Computed properties of Hf2Ag5 (I4/mmm)

Hf2Ag5 was modelled from Ti2Ag5 (I4/mmm) by replacing Ti by Hf.

PBEsol: plane-wave DFT (VASP), gave the structure
r2SCAN: meta-GGA DFT (VASP), relaxed for itself
MS-B86bl: meta-GGA DFT (VASP), relaxed for itself
LDA: plane-wave DFT (Quantum ESPRESSO), relaxed for itself

Computing times, on virtual CPUs of a shared Intel Xeon server
Method | k-points | One run
PBEsol (VASP) | 13×13×13 | not given
LDA (Quantum ESPRESSO) | 13×13×13 | 10 min on 16 CPUs
r2SCAN (VASP) | 13×13×13 | not given
MS-B86bl (VASP) | 13×13×13 | not given
One run is the wall time to compute the 7-atom cell from scratch, at fixed geometry with those k-points, plus any analysis of its bands, orbitals and charges, which differs between methods.

Optical values are for the mean permittivity over polarisations, from direct transitions, broadened by 0.1 eV or more, and lack excitons, local fields and phonons. They have a k-mesh of their own (20×20×20), which can leave them a few per cent off. Free electrons have Gaussian fillings of 0.2 eV here, and an assumed damping of 0.1 eV. In tests on known metals, the reflectance of orange or red light was typically 5 points off, but up to 30 in coloured ones such as copper and gold. In tests on known crystals, the index and extinction at 193 nm were typically 0.1 off, and at times 0.6. MS-B86bl is a meta-GGA “made simple”, meant for molecules on metals. The density of states is a broadened average over interpolated bands, and can be 20% or more from the value at the Fermi level itself.

The crystal is tetragonal (I4/mmm). Its primitive cell in fractional coordinates:
a, b, c = 3.047, 3.047, 13.792 Å; α, β, γ = 96.34°, 83.66°, 90°
Hf 0.2885 0.7115 0.4229
Hf 0.7115 0.2885 0.5771
Ag 0 0 0
Ag 0.135 0.865 0.7299
Ag 0.865 0.135 0.2701
Ag 0.4329 0.5671 0.1342
Ag 0.5671 0.4329 0.8658

Property | PBEsol | r2SCAN | MS-B86bl | LDA
Formation energy (eV/atom) | −0.043 | −0.034 | −0.052 | −0.048
Volume per atom (Å³) | 18.07 | 18.71 | 18.60 | 17.46
Reflectance at 589 nm (%) | 61.5 | 60.0 | 59.4 | n/a
Refractive index at 589 nm | 2.56 | 2.51 | 2.69 | n/a
Extinction coefficient at 193 nm | 1.57 | 1.62 | 1.55 | n/a
Density of states at E_F (states/eV per atom) | 0.36 | 0.33 | 0.36 | 0.36

It has no band gap in PBEsol. The machine-learned potential MACE-MPA-0 has no result, as it relaxes the crystal to another structure.